Relaxed structures: Hf3Zr2C2N3

The amount of Ta in Hf3Zr2C2N3 was varied, by putting it in place of one Zr atom (next to 6 N) in cells of 30 and 20 atoms. In each cell the atoms and the lattice relaxed.

Hf3Zr2C2N3 (R3m), relaxed in r2SCAN:
{"group": "R3m", "cell": {"a": 3.253, "c": 39.819}, "sites": [["C", "3a", 0, 0, 0.1011], ["C", "3a", 0, 0, 0.8999], ["Hf", "3a", 0, 0, 0.2009], ["Hf", "3a", 0, 0, 0.5994], ["Hf", "3a", 0, 0, 0.7995], ["N", "3a", 0, 0, 0.2999], ["N", "3a", 0, 0, 0.5004], ["N", "3a", 0, 0, 0.6986], ["Zr", "3a", 0, 0, 0.4003], ["Zr", "3a", 0, 0, 0.9998]]}

Hf3Zr2C2N3 (R3m), relaxed in PBEsol:
{"group": "R3m", "cell": {"a": 3.232, "c": 39.537}, "sites": [["C", "3a", 0, 0, 0.1009], ["C", "3a", 0, 0, 0.9], ["Hf", "3a", 0, 0, 0.2008], ["Hf", "3a", 0, 0, 0.5996], ["Hf", "3a", 0, 0, 0.7997], ["N", "3a", 0, 0, 0.2999], ["N", "3a", 0, 0, 0.5003], ["N", "3a", 0, 0, 0.6988], ["Zr", "3a", 0, 0, 0.4001], ["Zr", "3a", 0, 0, 0.9998]]}

Ta substituting for Zr (next to 6 N) in Hf3Zr2C2N3 (R3m), 16.7% Ta, relaxed in r2SCAN:
30
Lattice="0.0007 -5.6215 -0.0013 -4.8687 -2.8102 0.0013 1.6284 -0.9402 -13.208" pbc="T T T"
Zr -1.617 -6.561 -13.199
Zr 0.006 -3.751 -13.199
N -3.24 -5.594 -11.91
N 0.031 -5.639 -11.911
N -1.643 -2.829 -11.91
Hf -3.241 -7.499 -10.571
Hf -1.621 -4.685 -10.57
Hf 0.006 -1.875 -10.571
C -1.618 -6.56 -9.255
C 0.004 -3.75 -9.255
C -3.242 -3.749 -9.263
Hf -3.241 -5.625 -7.969
Hf 0.004 -5.623 -7.968
Hf -1.617 -2.813 -7.969
N -3.243 -7.496 -6.62
N -1.62 -4.686 -6.62
N 0.002 -1.876 -6.62
Hf -1.622 -6.559 -5.257
Hf -3.243 -3.749 -5.257
Hf 0.001 -3.747 -5.257
C -3.244 -5.622 -3.997
C 0.002 -5.622 -3.985
C -1.621 -2.812 -3.997
Zr -3.242 -7.494 -2.624
Zr -1.624 -4.684 -2.624
Zr 0.001 -1.877 -2.624
N -1.595 -6.543 -1.238
N 0.001 -3.779 -1.238
N -3.271 -3.732 -1.238
Ta 0.002 -0.001 -0.011

Ta substituting for Zr (next to 6 N) in Hf3Zr2C2N3 (R3m), 16.7% Ta, relaxed in PBEsol:
30
Lattice="0.0003 -5.5858 -0.0009 -4.8376 -2.7926 0.0009 1.6164 -0.9332 -13.1175" pbc="T T T"
Zr -1.608 -6.519 -13.109
Zr 0.004 -3.726 -13.109
N -3.221 -5.556 -11.83
N 0.031 -5.604 -11.831
N -1.636 -2.811 -11.83
Hf -3.222 -7.449 -10.504
Hf -1.61 -4.656 -10.503
Hf 0.003 -1.864 -10.504
C -1.609 -6.518 -9.192
C -3.223 -3.725 -9.2
C 0.003 -3.726 -9.192
Hf -3.222 -5.588 -7.908
Hf 0.003 -5.587 -7.907
Hf -1.609 -2.794 -7.908
N -3.223 -7.448 -6.573
N -1.611 -4.656 -6.573
N 0.001 -1.864 -6.573
Hf -1.612 -6.517 -5.226
Hf -3.224 -3.724 -5.227
Hf 0.001 -3.724 -5.226
C -3.224 -5.586 -3.962
C 0.002 -5.587 -3.951
C -1.611 -2.794 -3.962
Zr -3.221 -7.446 -2.602
Zr -1.614 -4.654 -2.603
Zr 0.001 -1.865 -2.602
N -1.583 -6.5 -1.237
N 0 -3.757 -1.237
N -3.253 -3.707 -1.236
Ta -4.836 -2.793 -0.004

Ta substituting for Zr (next to 6 N) in Hf3Zr2C2N3 (R3m), 25% Ta, relaxed in r2SCAN:
20
Lattice="-1.6206 2.807 0 1.6206 2.807 0 -1.6206 0.9357 -26.3773" pbc="T T T"
Ta -1.621 0.936 -26.373
N -1.621 4.678 -25.158
Hf -1.621 2.807 -23.811
C 0 3.743 -22.499
Hf -1.621 4.678 -21.203
N -1.621 2.807 -19.86
Hf 0 3.743 -18.495
C -1.621 4.678 -17.225
Zr -1.621 2.807 -15.864
N 0 3.743 -14.468
Zr 0 1.871 -13.18
N -1.621 2.807 -11.851
Hf 0 3.743 -10.504
C 0 1.871 -9.194
Hf -1.621 2.807 -7.902
N 0 3.743 -6.55
Hf 0 1.871 -5.194
C -1.621 2.807 -3.92
Zr 0 3.743 -2.555
N 0 1.871 -1.158

Ta substituting for Zr (next to 6 N) in Hf3Zr2C2N3 (R3m), 25% Ta, relaxed in PBEsol:
20
Lattice="-1.6104 2.7894 0 1.6104 2.7894 0 -1.6104 0.9298 -26.2003" pbc="T T T"
Ta -1.61 0.93 -26.196
N -1.61 4.649 -24.987
Hf -1.61 2.789 -23.652
C 0 3.719 -22.346
Hf -1.61 4.649 -21.052
N -1.61 2.789 -19.721
Hf 0 3.719 -18.374
C -1.61 4.649 -17.1
Zr -1.61 2.789 -15.749
N 0 3.719 -14.379
Zr 0 1.86 -13.092
N -1.61 2.789 -11.773
Hf 0 3.719 -10.442
C 0 1.86 -9.135
Hf -1.61 2.789 -7.845
N 0 3.719 -6.507
Hf 0 1.86 -5.166
C -1.61 2.789 -3.889
Zr 0 3.719 -2.537
N 0 1.86 -1.161
